Relaxed structures: C8H7BrO2

Biaxial strain was applied to C8H7BrO2 in the (001) plane. Positive strain is tensile. The atoms and the rest of the lattice relaxed, so that the only stress is the imposed one.

C8H7BrO2 (P-1), relaxed in r2SCAN+D3(BJ):
{"group": "P-1", "cell": {"a": 7.075, "b": 7.654, "c": 7.766, "alpha": 91.34, "beta": 105.77, "gamma": 110.9}, "sites": [["Br", "2i", 0.1403, 0.3459, 0.1071], ["C", "2i", 0.265, 0.6619, 0.6435], ["C", "2i", 0.2851, 0.7349, 0.4835], ["C", "2i", 0.3009, 0.1021, 0.7747], ["C", "2i", 0.3516, 0.2489, 0.4354], ["C", "2i", 0.3744, 0.3164, 0.2764], ["C", "2i", 0.4348, 0.6381, 0.7639], ["C", "2i", 0.4785, 0.7789, 0.4417], ["C", "2i", 0.4973, 0.8533, 0.2724], ["H", "2i", 0.1162, 0.6272, 0.6733], ["H", "2i", 0.1674, 0.0035, 0.6674], ["H", "2i", 0.1689, 0.8158, 0.2697], ["H", "2i", 0.2039, 0.2178, 0.4666], ["H", "2i", 0.2666, 0.2294, 0.7866], ["H", "2i", 0.3134, 0.0419, 0.9007], ["H", "2i", 0.4183, 0.5856, 0.8893], ["O", "2i", 0.1201, 0.7641, 0.3744], ["O", "2i", 0.3446, 0.8778, 0.1676]]}

C8H7BrO2 (P-1), -2% biaxial strain in the (001) plane, relaxed in r2SCAN+D3(BJ):
{"group": "P-1", "cell": {"a": 6.935, "b": 7.498, "c": 7.891, "alpha": 90.43, "beta": 105.43, "gamma": 110.91}, "sites": [["Br", "2i", 0.1348, 0.3396, 0.1072], ["C", "2i", 0.2599, 0.6629, 0.6433], ["C", "2i", 0.2805, 0.7345, 0.4837], ["C", "2i", 0.2997, 0.1061, 0.7762], ["C", "2i", 0.3497, 0.249, 0.4362], ["C", "2i", 0.3728, 0.3141, 0.2772], ["C", "2i", 0.4328, 0.6407, 0.7633], ["C", "2i", 0.4772, 0.7777, 0.4415], ["C", "2i", 0.496, 0.8511, 0.2725], ["H", "2i", 0.1084, 0.6284, 0.6733], ["H", "2i", 0.1625, 0.8151, 0.2711], ["H", "2i", 0.1626, 0.0073, 0.6732], ["H", "2i", 0.1993, 0.2184, 0.4677], ["H", "2i", 0.2668, 0.237, 0.7868], ["H", "2i", 0.3121, 0.0442, 0.9009], ["H", "2i", 0.4165, 0.5905, 0.8888], ["O", "2i", 0.1128, 0.7639, 0.3756], ["O", "2i", 0.3408, 0.876, 0.1692]]}

C8H7BrO2 (P-1), -2% biaxial strain in the (001) plane, relaxed in rVV10:
{"group": "P-1", "cell": {"a": 6.909, "b": 7.493, "c": 7.888, "alpha": 89.82, "beta": 74.89, "gamma": 69.0}, "sites": [["Br", "2i", 0.1277, 0.6603, 0.8978], ["C", "2i", 0.2596, 0.34, 0.3527], ["C", "2i", 0.2804, 0.2669, 0.5136], ["C", "2i", 0.2958, 0.8965, 0.221], ["C", "2i", 0.3463, 0.7512, 0.5649], ["C", "2i", 0.3697, 0.685, 0.7255], ["C", "2i", 0.4342, 0.3618, 0.2325], ["C", "2i", 0.4787, 0.2224, 0.558], ["C", "2i", 0.4979, 0.1479, 0.7284], ["H", "2i", 0.1066, 0.3757, 0.3215], ["H", "2i", 0.158, 0.9959, 0.3233], ["H", "2i", 0.1584, 0.1845, 0.728], ["H", "2i", 0.1944, 0.7828, 0.5322], ["H", "2i", 0.2615, 0.7652, 0.2105], ["H", "2i", 0.3086, 0.9598, 0.0952], ["H", "2i", 0.417, 0.4134, 0.1059], ["O", "2i", 0.1095, 0.2371, 0.6214], ["O", "2i", 0.3406, 0.1226, 0.8326]]}

C8H7BrO2 (P-1), -1% biaxial strain in the (001) plane, relaxed in r2SCAN+D3(BJ):
{"group": "P-1", "cell": {"a": 7.006, "b": 7.576, "c": 7.823, "alpha": 90.89, "beta": 105.59, "gamma": 110.91}, "sites": [["Br", "2i", 0.1367, 0.3429, 0.107], ["C", "2i", 0.2631, 0.662, 0.644], ["C", "2i", 0.2832, 0.7344, 0.4841], ["C", "2i", 0.3004, 0.1035, 0.7753], ["C", "2i", 0.3504, 0.249, 0.4357], ["C", "2i", 0.373, 0.3154, 0.2765], ["C", "2i", 0.4346, 0.6391, 0.7641], ["C", "2i", 0.4781, 0.7781, 0.4419], ["C", "2i", 0.4966, 0.8521, 0.2726], ["H", "2i", 0.113, 0.6273, 0.6741], ["H", "2i", 0.1654, 0.0048, 0.6699], ["H", "2i", 0.1658, 0.8154, 0.2711], ["H", "2i", 0.2015, 0.218, 0.4672], ["H", "2i", 0.2664, 0.2324, 0.7867], ["H", "2i", 0.313, 0.0422, 0.9005], ["H", "2i", 0.4183, 0.5875, 0.8897], ["O", "2i", 0.1169, 0.764, 0.3758], ["O", "2i", 0.3424, 0.8766, 0.1685]]}

C8H7BrO2 (P-1), -1% biaxial strain in the (001) plane, relaxed in rVV10:
{"group": "P-1", "cell": {"a": 6.979, "b": 7.57, "c": 7.822, "alpha": 90.32, "beta": 105.33, "gamma": 111.0}, "sites": [["Br", "2i", 0.1303, 0.3429, 0.1027], ["C", "2i", 0.2621, 0.6596, 0.6473], ["C", "2i", 0.2824, 0.7332, 0.486], ["C", "2i", 0.2968, 0.1012, 0.7781], ["C", "2i", 0.3478, 0.2491, 0.4351], ["C", "2i", 0.3705, 0.3163, 0.2742], ["C", "2i", 0.4353, 0.6369, 0.7678], ["C", "2i", 0.4787, 0.7777, 0.4417], ["C", "2i", 0.4979, 0.8527, 0.2711], ["H", "2i", 0.1107, 0.624, 0.6786], ["H", "2i", 0.1607, 0.8151, 0.2706], ["H", "2i", 0.1611, 0.0022, 0.673], ["H", "2i", 0.1973, 0.2172, 0.4675], ["H", "2i", 0.2615, 0.2305, 0.7896], ["H", "2i", 0.3095, 0.0384, 0.9044], ["H", "2i", 0.4183, 0.5845, 0.8945], ["O", "2i", 0.1126, 0.7628, 0.3776], ["O", "2i", 0.3417, 0.8773, 0.1657]]}

C8H7BrO2 (P-1), +1% biaxial strain in the (001) plane, relaxed in r2SCAN+D3(BJ):
{"group": "P-1", "cell": {"a": 7.147, "b": 7.705, "c": 7.729, "alpha": 91.69, "beta": 110.91, "gamma": 105.81}, "sites": [["Br", "2i", 0.1407, 0.1067, 0.3466], ["C", "2i", 0.2694, 0.6454, 0.6611], ["C", "2i", 0.2883, 0.4846, 0.734], ["C", "2i", 0.3015, 0.7742, 0.0996], ["C", "2i", 0.3514, 0.4347, 0.2483], ["C", "2i", 0.3731, 0.2752, 0.3165], ["C", "2i", 0.4381, 0.7657, 0.6374], ["C", "2i", 0.4798, 0.4424, 0.779], ["C", "2i", 0.4978, 0.2724, 0.8535], ["H", "2i", 0.1222, 0.6757, 0.6259], ["H", "2i", 0.1704, 0.6651, 0.0007], ["H", "2i", 0.1719, 0.27, 0.8138], ["H", "2i", 0.2051, 0.4661, 0.2165], ["H", "2i", 0.265, 0.7867, 0.2242], ["H", "2i", 0.3145, 0.9008, 0.0399], ["H", "2i", 0.4222, 0.8915, 0.5843], ["O", "2i", 0.1244, 0.3753, 0.7625], ["O", "2i", 0.3459, 0.1668, 0.8765]]}

C8H7BrO2 (P-1), +1% biaxial strain in the (001) plane, relaxed in rVV10:
{"group": "P-1", "cell": {"a": 7.12, "b": 7.687, "c": 7.724, "alpha": 91.33, "beta": 110.99, "gamma": 105.51}, "sites": [["Br", "2i", 0.1335, 0.1025, 0.3466], ["C", "2i", 0.2688, 0.6491, 0.6583], ["C", "2i", 0.2877, 0.4867, 0.7324], ["C", "2i", 0.2976, 0.7766, 0.0968], ["C", "2i", 0.3487, 0.4341, 0.2486], ["C", "2i", 0.3703, 0.2728, 0.3175], ["C", "2i", 0.4393, 0.7697, 0.6351], ["C", "2i", 0.4805, 0.4423, 0.7784], ["C", "2i", 0.4994, 0.2709, 0.8541], ["H", "2i", 0.1203, 0.6807, 0.6221], ["H", "2i", 0.1659, 0.6671, 0.9975], ["H", "2i", 0.1666, 0.2697, 0.8131], ["H", "2i", 0.2011, 0.4667, 0.2157], ["H", "2i", 0.2596, 0.7898, 0.2217], ["H", "2i", 0.3107, 0.9041, 0.0355], ["H", "2i", 0.423, 0.8968, 0.5813], ["O", "2i", 0.1202, 0.3775, 0.7609], ["O", "2i", 0.3453, 0.1638, 0.8768]]}

C8H7BrO2 (P-1), +2% biaxial strain in the (001) plane, relaxed in r2SCAN+D3(BJ):
{"group": "P-1", "cell": {"a": 7.218, "b": 7.649, "c": 7.807, "alpha": 92.02, "beta": 110.91, "gamma": 105.81}, "sites": [["Br", "2i", 0.1421, 0.1061, 0.3475], ["C", "2i", 0.2734, 0.6469, 0.6607], ["C", "2i", 0.2916, 0.4856, 0.7336], ["C", "2i", 0.3021, 0.7738, 0.0974], ["C", "2i", 0.3513, 0.4341, 0.248], ["C", "2i", 0.3725, 0.2743, 0.3168], ["C", "2i", 0.4407, 0.767, 0.6369], ["C", "2i", 0.4811, 0.4431, 0.7792], ["C", "2i", 0.4985, 0.2725, 0.8537], ["H", "2i", 0.1277, 0.6777, 0.6252], ["H", "2i", 0.1732, 0.6632, 0.9983], ["H", "2i", 0.1752, 0.2702, 0.8124], ["H", "2i", 0.2065, 0.4658, 0.2157], ["H", "2i", 0.2639, 0.7868, 0.2196], ["H", "2i", 0.3156, 0.9011, 0.0385], ["H", "2i", 0.4253, 0.8931, 0.5834], ["O", "2i", 0.1288, 0.3762, 0.7613], ["O", "2i", 0.3474, 0.1663, 0.8754]]}

C8H7BrO2 (P-1), +2% biaxial strain in the (001) plane, relaxed in rVV10:
{"group": "P-1", "cell": {"a": 7.191, "b": 7.627, "c": 7.801, "alpha": 91.8, "beta": 110.99, "gamma": 105.5}, "sites": [["Br", "2i", 0.1352, 0.1024, 0.3478], ["C", "2i", 0.2723, 0.6503, 0.658], ["C", "2i", 0.2906, 0.4875, 0.732], ["C", "2i", 0.2979, 0.7759, 0.0948], ["C", "2i", 0.3489, 0.4336, 0.2481], ["C", "2i", 0.37, 0.2721, 0.3177], ["C", "2i", 0.4415, 0.7708, 0.6345], ["C", "2i", 0.4817, 0.4429, 0.7788], ["C", "2i", 0.4996, 0.7289, 0.1453], ["H", "2i", 0.1253, 0.6825, 0.6215], ["H", "2i", 0.1681, 0.6648, 0.995], ["H", "2i", 0.1698, 0.2698, 0.8116], ["H", "2i", 0.2026, 0.4663, 0.2149], ["H", "2i", 0.2586, 0.7899, 0.2175], ["H", "2i", 0.3114, 0.9041, 0.0344], ["H", "2i", 0.4256, 0.8982, 0.5803], ["O", "2i", 0.1244, 0.3781, 0.7597], ["O", "2i", 0.3474, 0.1634, 0.8766]]}

C8H7BrO2 (P-1), +2% biaxial strain in the (001) plane, other dimensions held, relaxed in r2SCAN+D3(BJ):
{"group": "P-1", "cell": {"a": 7.218, "b": 7.784, "c": 7.808, "alpha": 91.32, "beta": 110.9, "gamma": 106.07}, "sites": [["Br", "2i", 0.1448, 0.1099, 0.3466], ["C", "2i", 0.2703, 0.6433, 0.6617], ["C", "2i", 0.2887, 0.4838, 0.7344], ["C", "2i", 0.3057, 0.7727, 0.1003], ["C", "2i", 0.3543, 0.4358, 0.2486], ["C", "2i", 0.3755, 0.2778, 0.3167], ["C", "2i", 0.4376, 0.7626, 0.6375], ["C", "2i", 0.4784, 0.4423, 0.7792], ["C", "2i", 0.4958, 0.2736, 0.8534], ["H", "2i", 0.1244, 0.6731, 0.6268], ["H", "2i", 0.1724, 0.2707, 0.8139], ["H", "2i", 0.1754, 0.6652, 0.0024], ["H", "2i", 0.2094, 0.4665, 0.2166], ["H", "2i", 0.2699, 0.7851, 0.2238], ["H", "2i", 0.3193, 0.8984, 0.0408], ["H", "2i", 0.4222, 0.8872, 0.5842], ["O", "2i", 0.126, 0.3753, 0.7628], ["O", "2i", 0.3452, 0.169, 0.8771]]}

C8H7BrO2 (P-1), +2% biaxial strain in the (001) plane, other dimensions held, relaxed in rVV10:
{"group": "P-1", "cell": {"a": 7.191, "b": 7.763, "c": 7.802, "alpha": 90.93, "beta": 110.98, "gamma": 105.72}, "sites": [["Br", "2i", 0.1368, 0.1053, 0.3468], ["C", "2i", 0.2704, 0.647, 0.6584], ["C", "2i", 0.2887, 0.4858, 0.7323], ["C", "2i", 0.3007, 0.7752, 0.0967], ["C", "2i", 0.3505, 0.4347, 0.2482], ["C", "2i", 0.3718, 0.275, 0.3174], ["C", "2i", 0.4395, 0.7668, 0.6349], ["C", "2i", 0.48, 0.4423, 0.7788], ["C", "2i", 0.4982, 0.2721, 0.8543], ["H", "2i", 0.1231, 0.6781, 0.6219], ["H", "2i", 0.1679, 0.2702, 0.8121], ["H", "2i", 0.1699, 0.6672, 0.9986], ["H", "2i", 0.204, 0.4665, 0.2149], ["H", "2i", 0.2629, 0.7887, 0.2202], ["H", "2i", 0.3142, 0.9017, 0.0353], ["H", "2i", 0.4235, 0.8926, 0.5806], ["O", "2i", 0.1225, 0.3772, 0.7601], ["O", "2i", 0.3455, 0.1658, 0.8772]]}
